Relaxed structures: In4AlSb5

In In4AlSb5, one In atom in 12 (site 2 of 2) was replaced by Mg or Si. All runs used one cell of 30 atoms, in which the atoms and the lattice relaxed.

In4AlSb5 (F222), relaxed in r2SCAN (our DFT code):
{"group": "F222", "cell": {"a": 6.474, "b": 6.474, "c": 32.412}, "sites": [["Al", "4b", 0, 0, 0.5], ["In", "8g", 0, 0, 0.0965], ["In", "8g", 0, 0, 0.3012], ["Sb", "4c", 0.25, 0.25, 0.25], ["Sb", "8h", 0.25, 0.25, 0.0449], ["Sb", "8h", 0.25, 0.25, 0.6476]]}

In4AlSb5 (F222), relaxed in PBEsol (our DFT code):
{"group": "F222", "cell": {"a": 6.444, "b": 6.445, "c": 32.248}, "sites": [["Al", "4b", 0, 0, 0.5], ["In", "8g", 0, 0, 0.0965], ["In", "8g", 0, 0, 0.3012], ["Sb", "4c", 0.25, 0.25, 0.25], ["Sb", "8h", 0.25, 0.25, 0.045], ["Sb", "8h", 0.25, 0.25, 0.6477]]}

In4AlSb5 (F222), relaxed in BEEF-vdW (VASP):
{"group": "F222", "cell": {"a": 6.592, "b": 6.594, "c": 33.054}, "sites": [["Al", "4b", 0, 0, 0.5], ["In", "8g", 0, 0, 0.0961], ["In", "8g", 0, 0, 0.3013], ["Sb", "4c", 0.25, 0.25, 0.25], ["Sb", "8h", 0.25, 0.25, 0.0445], ["Sb", "8h", 0.25, 0.25, 0.6473]]}

In4AlSb5 (F222), relaxed in r2SCAN+D4 (our DFT code):
{"group": "F222", "cell": {"a": 6.45, "b": 6.451, "c": 32.29}, "sites": [["Al", "4b", 0, 0, 0.5], ["In", "8g", 0, 0, 0.0965], ["In", "8g", 0, 0, 0.3012], ["Sb", "4c", 0.25, 0.25, 0.25], ["Sb", "8h", 0.25, 0.25, 0.0449], ["Sb", "8h", 0.25, 0.25, 0.6476]]}

In4AlSb5 (F222), relaxed in HSE06 (our DFT code):
{"group": "F222", "cell": {"a": 6.465, "b": 6.467, "c": 32.375}, "sites": [["Al", "4b", 0, 0, 0.5], ["In", "8g", 0, 0, 0.0965], ["In", "8g", 0, 0, 0.3012], ["Sb", "4c", 0.25, 0.25, 0.25], ["Sb", "8h", 0.25, 0.25, 0.045], ["Sb", "8h", 0.25, 0.25, 0.6476]]}

Mg substituting for In (site 2 of 2) in In4AlSb5 (F222), 1 in 12, relaxed in r2SCAN (our DFT code):
30
Lattice="4.5853 4.5835 0 9.13 -4.5429 0 -2.2926 -2.2918 -16.2005" pbc="T T T"
Al 4.544 -4.579 -16.176
Al 0 0 -16.178
Al 4.586 0.036 -16.176
Sb -0.03 -2.277 -14.731
Sb 4.565 -2.271 -14.733
Sb 9.16 -2.266 -14.731
In 2.258 -2.258 -13.071
In 6.872 -2.284 -13.071
Mg 2.293 2.292 -13.082
Sb 6.851 -4.579 -11.436
Sb 2.278 0.036 -11.436
Sb 6.858 0.02 -11.424
In 0 0 -9.788
In 4.547 -0.007 -9.786
In 9.168 0.047 -9.786
Sb 4.565 -2.271 -8.088
Sb 9.138 -2.251 -8.114
Sb 4.577 2.291 -8.114
In 2.293 2.292 -6.457
In 2.269 -2.278 -6.444
In 6.861 -2.265 -6.444
Sb 2.283 0.012 -4.783
Sb 6.858 0.02 -4.777
Sb 11.432 0.028 -4.783
In 0 0 -3.117
In 4.569 0.021 -3.116
In 9.147 0.02 -3.116
Sb 4.565 -2.271 -1.46
Sb 9.13 -2.263 -1.446
Sb 4.585 2.304 -1.446

Mg substituting for In (site 2 of 2) in In4AlSb5 (F222), 1 in 12, relaxed in PBEsol (our DFT code):
30
Lattice="4.5639 4.5625 0 9.0836 -4.5183 0 -2.2819 -2.2813 -16.0993" pbc="T T T"
Al 4.519 -4.554 -16.075
Al 0 0 -16.08
Al 4.565 0.036 -16.075
Sb -0.027 -2.264 -14.637
Sb 4.542 -2.259 -14.636
Sb 9.111 -2.254 -14.637
In 6.836 -2.271 -12.986
In 2.248 -2.247 -12.986
Mg 2.282 2.281 -13.003
Sb 6.818 -4.556 -11.363
Sb 2.266 0.038 -11.363
Sb 6.824 0.022 -11.352
In 0 0 -9.722
In 4.525 -0.007 -9.723
In 9.122 0.052 -9.723
Sb 9.092 -2.236 -8.065
Sb 4.555 2.28 -8.065
Sb 4.542 -2.259 -8.036
In 2.257 -2.266 -6.403
In 6.827 -2.252 -6.403
In 2.282 2.281 -6.418
Sb 2.272 0.013 -4.754
Sb 11.376 0.031 -4.754
Sb 6.824 0.022 -4.748
In 0 0 -3.1
In 4.545 0.023 -3.099
In 9.102 0.021 -3.099
Sb 4.542 -2.259 -1.456
Sb 9.083 -2.251 -1.439
Sb 4.564 2.295 -1.439

Mg substituting for In (site 2 of 2) in In4AlSb5 (F222), 1 in 12, relaxed in BEEF-vdW (VASP):
30
Lattice="4.6678 4.666 0 9.2891 -4.6195 0 -2.3339 -2.333 -16.4933" pbc="T T T"
Al 4.622 -4.66 -16.466
Al 0 0 -16.466
Al 4.667 0.04 -16.466
Sb -0.046 -2.316 -15.002
Sb 4.645 -2.31 -15.014
Sb 9.335 -2.304 -15.002
In 2.294 -2.295 -13.318
In 6.995 -2.325 -13.318
Mg 2.334 2.333 -13.331
Sb 6.972 -4.671 -11.662
Sb 2.317 0.051 -11.662
Sb 6.978 0.023 -11.641
In 0 0 -9.975
In 4.623 -0.005 -9.97
In 9.334 0.051 -9.97
Sb 9.298 -2.288 -8.264
Sb 4.659 2.335 -8.264
Sb 4.645 -2.31 -8.238
In 2.309 -2.317 -6.557
In 6.98 -2.303 -6.557
In 2.334 2.333 -6.571
Sb 2.324 0.013 -4.859
Sb 6.978 0.023 -4.854
Sb 11.633 0.033 -4.859
In 0 0 -3.16
In 4.65 0.023 -3.16
In 9.307 0.024 -3.16
Sb 4.645 -2.31 -1.467
Sb 9.291 -2.299 -1.453
Sb 4.666 2.346 -1.453

Mg substituting for In (site 2 of 2) in In4AlSb5 (F222), 1 in 12, relaxed in r2SCAN+D4 (our DFT code):
30
Lattice="4.569 4.5675 0 9.0949 -4.5243 0 -2.2845 -2.2837 -16.1391" pbc="T T T"
Al 4.526 -4.561 -16.114
Al 0 0 -16.116
Al 4.568 0.037 -16.114
Sb -0.032 -2.268 -14.675
Sb 4.547 -2.262 -14.678
Sb 9.127 -2.256 -14.675
In 6.847 -2.275 -13.022
In 2.248 -2.249 -13.022
Mg 2.284 2.284 -13.033
Sb 6.825 -4.563 -11.395
Sb 2.27 0.039 -11.395
Sb 6.832 0.022 -11.381
In 0 0 -9.752
In 4.53 -0.006 -9.749
In 9.134 0.049 -9.749
Sb 4.547 -2.262 -8.057
Sb 9.103 -2.241 -8.084
Sb 4.561 2.284 -8.084
In 2.26 -2.269 -6.419
In 6.835 -2.256 -6.419
In 2.285 2.284 -6.433
Sb 2.275 0.013 -4.764
Sb 6.832 0.022 -4.758
Sb 11.389 0.03 -4.764
In 0 0 -3.104
In 4.551 0.022 -3.104
In 9.113 0.022 -3.104
Sb 4.547 -2.262 -1.453
Sb 9.096 -2.253 -1.439
Sb 4.568 2.296 -1.439

Mg substituting for In (site 2 of 2) in In4AlSb5 (F222), 1 in 12, relaxed in HSE06 (our DFT code):
30
Lattice="4.5545 4.5479 0 9.1314 -4.5703 0 -2.2773 -2.2739 -16.2309" pbc="T T T"
Al 4.554 -4.584 -16.211
Al 0 0 -16.211
Al 4.577 0.014 -16.211
Sb -0.018 -2.272 -14.763
Sb 4.566 -2.285 -14.763
Sb 9.15 -2.299 -14.763
In 2.263 -2.262 -13.102
In 6.868 -2.308 -13.102
Mg 2.277 2.274 -13.109
Sb 6.858 -4.592 -11.453
Sb 2.274 0.022 -11.453
Sb 6.843 -0.011 -11.445
In 0 0 -9.804
In 4.538 -0.029 -9.804
In 9.148 0.006 -9.804
Sb 4.566 -2.285 -8.099
Sb 9.129 -2.284 -8.125
Sb 4.557 2.262 -8.125
In 2.275 -2.281 -6.454
In 6.856 -2.29 -6.454
In 2.277 2.274 -6.466
Sb 2.278 0.001 -4.788
Sb 6.843 -0.011 -4.783
Sb 11.408 -0.024 -4.788
In 0 0 -3.121
In 4.559 0 -3.122
In 9.127 -0.023 -3.122
Sb 4.566 -2.285 -1.466
Sb 9.121 -2.298 -1.449
Sb 4.565 2.276 -1.449

Si substituting for In (site 2 of 2) in In4AlSb5 (F222), 1 in 12, relaxed in r2SCAN (our DFT code):
30
Lattice="4.5666 4.5802 0 9.1351 -4.5821 0 -2.2833 -2.2901 -16.1096" pbc="T T T"
Al 4.606 -4.579 -16.074
Al 4.529 -0.003 -16.074
Al 0 0 -16.041
Sb 4.568 -2.291 -14.659
Sb -0.117 -2.298 -14.566
Sb 9.252 -2.284 -14.566
In 2.269 -2.276 -12.994
In 6.866 -2.307 -12.994
Si 2.283 2.29 -13.018
Sb 6.843 -4.716 -11.479
Sb 2.292 0.134 -11.479
Sb 6.851 -0.001 -11.356
In 0 0 -9.786
In 4.554 0.041 -9.729
In 9.147 -0.043 -9.729
Sb 4.568 -2.291 -8.119
Sb 9.124 -2.322 -8.077
Sb 4.577 2.32 -8.077
In 2.3 -2.296 -6.42
In 6.835 -2.286 -6.42
In 2.283 2.29 -6.408
Sb 2.29 -0.01 -4.754
Sb 6.851 -0.001 -4.756
Sb 11.411 0.008 -4.754
In 0 0 -3.09
In 4.572 -0.021 -3.087
In 9.129 0.019 -3.087
Sb 4.568 -2.291 -1.373
Sb 9.157 -2.274 -1.419
Sb 4.545 2.272 -1.419

Si substituting for In (site 2 of 2) in In4AlSb5 (F222), 1 in 12, relaxed in PBEsol (our DFT code):
30
Lattice="4.5439 4.558 0 9.089 -4.5591 0 -2.272 -2.279 -16.0094" pbc="T T T"
Al 4.585 -4.559 -15.975
Al 4.504 0 -15.975
Al 0 0 -15.938
Sb 4.544 -2.28 -14.569
Sb -0.119 -2.287 -14.473
Sb 9.208 -2.272 -14.473
In 2.257 -2.264 -12.915
In 6.832 -2.295 -12.915
Si 2.272 2.279 -12.932
Sb 6.807 -4.69 -11.405
Sb 2.282 0.131 -11.405
Sb 6.816 -0.001 -11.286
In 0 0 -9.726
In 4.531 0.044 -9.668
In 9.102 -0.045 -9.668
Sb 4.544 -2.28 -8.073
Sb 9.079 -2.312 -8.025
Sb 4.554 2.311 -8.025
In 2.29 -2.285 -6.382
In 6.799 -2.274 -6.382
In 2.272 2.279 -6.366
Sb 2.28 -0.011 -4.724
Sb 6.816 -0.001 -4.729
Sb 11.353 0.01 -4.724
In 0 0 -3.071
In 4.551 -0.023 -3.068
In 9.082 0.021 -3.068
Sb 4.544 -2.28 -1.364
Sb 9.113 -2.261 -1.414
Sb 4.52 2.26 -1.414

Si substituting for In (site 2 of 2) in In4AlSb5 (F222), 1 in 12, relaxed in BEEF-vdW (VASP):
30
Lattice="4.6465 4.6535 0 9.29 -4.6504 0 -2.3233 -2.3267 -16.4515" pbc="T T T"
Al 4.687 -4.648 -16.417
Al 0 0 -16.381
Al 4.603 -0.002 -16.417
Sb 4.645 -2.325 -14.981
Sb -0.129 -2.334 -14.883
Sb 9.418 -2.316 -14.883
In 2.306 -2.304 -13.28
In 6.984 -2.347 -13.28
Si 2.323 2.327 -13.314
Sb 6.955 -4.808 -11.736
Sb 2.335 0.158 -11.736
Sb 6.968 0.002 -11.602
In 0 0 -10.003
In 9.302 -0.05 -9.938
In 4.635 0.053 -9.938
Sb 4.645 -2.325 -8.298
Sb 9.276 -2.36 -8.244
Sb 4.66 2.363 -8.244
In 2.344 -2.333 -6.554
In 6.946 -2.318 -6.554
In 2.323 2.327 -6.54
Sb 2.332 -0.011 -4.845
Sb 6.968 0.002 -4.848
Sb 11.605 0.015 -4.845
In 0 0 -3.147
In 4.652 -0.022 -3.143
In 9.285 0.025 -3.143
Sb 4.645 -2.325 -1.385
Sb 9.315 -2.304 -1.436
Sb 4.622 2.307 -1.436

Si substituting for In (site 2 of 2) in In4AlSb5 (F222), 1 in 12, relaxed in r2SCAN+D4 (our DFT code):
30
Lattice="4.5496 4.5646 0 9.1014 -4.5668 0 -2.2748 -2.2823 -16.0408" pbc="T T T"
Al 4.59 -4.565 -16.004
Al 0 0 -15.97
Al 4.512 -0.002 -16.004
Sb 4.551 -2.283 -14.598
Sb -0.116 -2.29 -14.505
Sb 9.217 -2.277 -14.505
Si 2.275 2.282 -12.963
In 2.261 -2.269 -12.94
In 6.84 -2.298 -12.94
Sb 6.818 -4.698 -11.433
Sb 2.284 0.132 -11.433
Sb 6.825 -0.001 -11.308
In 0 0 -9.747
In 4.535 0.041 -9.689
In 9.116 -0.043 -9.689
Sb 4.551 -2.283 -8.086
Sb 9.091 -2.315 -8.044
Sb 4.56 2.313 -8.044
In 2.291 -2.289 -6.393
In 6.81 -2.278 -6.393
In 2.275 2.282 -6.38
Sb 2.282 -0.011 -4.733
Sb 6.825 -0.001 -4.735
Sb 11.369 0.008 -4.733
In 0 0 -3.075
In 4.556 -0.022 -3.072
In 9.095 0.02 -3.072
Sb 4.551 -2.283 -1.365
Sb 9.124 -2.266 -1.412
Sb 4.527 2.264 -1.412

Si substituting for In (site 2 of 2) in In4AlSb5 (F222), 1 in 12, relaxed in HSE06 (our DFT code):
30
Lattice="4.559 4.5687 0 9.1152 -4.566 0 -2.2795 -2.2843 -16.1262" pbc="T T T"
Al 4.59 -4.567 -16.094
Al 0 0 -16.067
Al 4.526 0.001 -16.094
Sb 4.558 -2.283 -14.666
Sb -0.11 -2.288 -14.587
Sb 9.225 -2.278 -14.587
In 2.259 -2.265 -13.006
In 6.856 -2.301 -13.006
Si 2.279 2.284 -13.029
Sb 6.831 -4.693 -11.476
Sb 2.284 0.127 -11.476
Sb 6.837 0.001 -11.368
In 0 0 -9.785
In 4.545 0.034 -9.738
In 9.129 -0.031 -9.738
Sb 4.558 -2.283 -8.116
Sb 9.108 -2.305 -8.086
Sb 4.567 2.308 -8.086
In 2.29 -2.289 -6.427
In 6.825 -2.277 -6.427
In 2.279 2.284 -6.416
Sb 2.287 -0.009 -4.76
Sb 6.837 0.001 -4.762
Sb 11.387 0.012 -4.76
In 0 0 -3.099
In 4.563 -0.016 -3.094
In 9.111 0.019 -3.094
Sb 4.558 -2.283 -1.389
Sb 9.134 -2.268 -1.426
Sb 4.54 2.271 -1.426
